Ca2YMg3 (P4/mmm)

Ca2YMg3 was built from Ca2YZn3 (P4/mmm) by replacing Zn by Mg.

Our DFT code relaxed the cell in r2SCAN, with our DFT code's soft PAW datasets, plane waves to 500 eV, Gaussian smearing of 0.1 eV. A copy was also relaxed with PBEsol (our DFT code).

Computing times, on virtual CPUs of a shared AMD EPYC server
Method | k-points | One run
r2SCAN (our DFT code) | 11×11×4 | 64 s on 1 CPU
PBEsol (our DFT code) | 11×11×4 | 44 s on 1 CPU
revTPSS (VASP) | 11×11×4 | not given
MS-B86bl (VASP) | 11×11×4 | not given
HSE06 (our DFT code) | 9×9×3 | 76 s on 4 CPUs
HISS (our DFT code) | 9×9×3 | 62 s on 4 CPUs
One run is the wall time to compute the 6-atom cell from scratch, at fixed geometry with those k-points, plus any analysis of its bands, orbitals and charges, which differs between methods.

The plasma energy is the unscreened one, from the bands' slopes on the Fermi surface, which was sampled on a fine grid of its own, and not on the k-mesh. It is not the plasmon's energy, which is shifted by transitions between bands. Among metals that have been measured, Drude fits to optical data mostly come within 10% of such values for simple and noble metals. They are up to about 40% lower for transition metals and their compounds, and lower still for strongly correlated ones. The mean over directions is a root mean square. The resistivity is only the part that phonons cause in a perfect, ordered crystal, by the Boltzmann equation with harmonic phonons and no thermal expansion. In tests, half of 74 compounds measured 1.1 to 2 times r2SCAN's value, or 1.2 to 2.1 times PBEsol's, in part from their defects. A quarter measured more, carbides often several times as much, and a few about a third less than was computed. The mean over directions is the inverse of the mean conductivity, and is near a polycrystal's value.

The crystal is tetragonal, P4/mmm (No. 123), with a = 3.883 Å, c = 11.960 Å. Its sites are Ca 2g (0, 0, 0.3270); Mg 1d (1/2, 1/2, 1/2), 2h (1/2, 1/2, 0.1560); Y 1a (0, 0, 0).

At 0 K, r2SCAN finds no imaginary vibration in a supercell of 108 atoms.

Formation energy (eV/atom): r2SCAN gives −0.088, PBEsol gives −0.085
Volume per atom (Å³): r2SCAN gives 30.05, PBEsol gives 28.94
Resistivity from phonons at 300 K (mean over directions), in μΩ cm: r2SCAN gives 20.9, PBEsol gives 31.4
Drude plasma energy (mean over directions), in eV: r2SCAN gives 4.19, PBEsol gives 3.70

It has no band gap in r2SCAN. It has none in HSE06 or HISS either.